Relaxed structures: RuO4

In RuO4, every O atom was replaced by S or Se. Each began in the structure of RuO4, and the atoms and the lattice relaxed within its symmetry.

RuO4 (C2/c), relaxed in rev-vdW-DF2 (VASP):
{"group": "C2/c", "cell": {"a": 9.267, "b": 4.393, "c": 8.408, "beta": 116.59}, "sites": [["O", "8f", 0.1178, 0.0196, 0.4253], ["O", "8f", 0.1188, 0.4672, 0.1924], ["Ru", "4e", 0, 0.2435, 0.25]]}

RuO4 (C2/c), relaxed in vdW-DF2 (VASP):
{"group": "C2/c", "cell": {"a": 9.39, "b": 4.494, "c": 8.576, "beta": 116.56}, "sites": [["O", "8f", 0.1178, 0.0199, 0.4245], ["O", "8f", 0.1191, 0.4644, 0.1928], ["Ru", "4e", 0, 0.2423, 0.25]]}

RuO4 (C2/c), relaxed in LDA (SIESTA):
{"group": "C2/c", "cell": {"a": 8.761, "b": 4.104, "c": 7.889, "beta": 116.81}, "sites": [["O", "8f", 0.125, 0.4806, 0.6882], ["O", "8f", 0.1256, 0.0034, 0.9366], ["Ru", "4e", 0, 0.2423, 0.75]]}

RuS4 (C2/c), unstable to distortion according to a learned potential, relaxed in r2SCAN+D3(BJ) (VASP):
{"group": "C2/c", "cell": {"a": 10.739, "b": 5.225, "c": 7.949, "beta": 100.61}, "sites": [["Ru", "4e", 0, 0.3385, 0.25], ["S", "8f", 0.0783, 0.0789, 0.4696], ["S", "8f", 0.1558, 0.4231, 0.7347]]}

RuS4 (C2/c), unstable to distortion according to a learned potential, relaxed in rev-vdW-DF2 (VASP):
{"group": "C2/c", "cell": {"a": 10.57, "b": 5.185, "c": 7.962, "beta": 100.48}, "sites": [["Ru", "4e", 0, 0.3418, 0.25], ["S", "8f", 0.0818, 0.0773, 0.468], ["S", "8f", 0.1599, 0.4153, 0.7367]]}

RuS4 (C2/c), unstable to distortion according to a learned potential, relaxed in LDA (SIESTA) (doubtful: it relaxed to a cell whose proportions differ from the given one's by over 8%):
{"group": "C2/c", "cell": {"a": 9.77, "b": 5.016, "c": 7.861, "beta": 101.13}, "sites": [["Ru", "4e", 0, 0.354, 0.25], ["S", "8f", 0.0913, 0.0766, 0.4639], ["S", "8f", 0.1678, 0.3825, 0.7311]]}

RuSe4 (C2/m), relaxed in rev-vdW-DF2 (VASP):
{"group": "C2/m", "cell": {"a": 11.794, "b": 3.813, "c": 4.861, "beta": 103.71}, "sites": [["Ru", "2d", 0, 0.5, 0.5], ["Se", "4i", 0.0665, 0, 0.837], ["Se", "4i", 0.186, 0.5, 0.3642]]}

RuSe4 (C2/m), relaxed in vdW-DF2 (VASP):
{"group": "C2/m", "cell": {"a": 12.326, "b": 3.948, "c": 5.168, "beta": 102.2}, "sites": [["Ru", "2d", 0, 0.5, 0.5], ["Se", "4i", 0.0624, 0, 0.8317], ["Se", "4i", 0.1858, 0.5, 0.3746]]}

RuSe4 (C2/m), relaxed in LDA (SIESTA):
{"group": "C2/m", "cell": {"a": 11.695, "b": 3.75, "c": 4.81, "beta": 103.75}, "sites": [["Ru", "2d", 0, 0.5, 0.5], ["Se", "4i", 0.0698, 0, 0.8379], ["Se", "4i", 0.1842, 0.5, 0.3548]]}
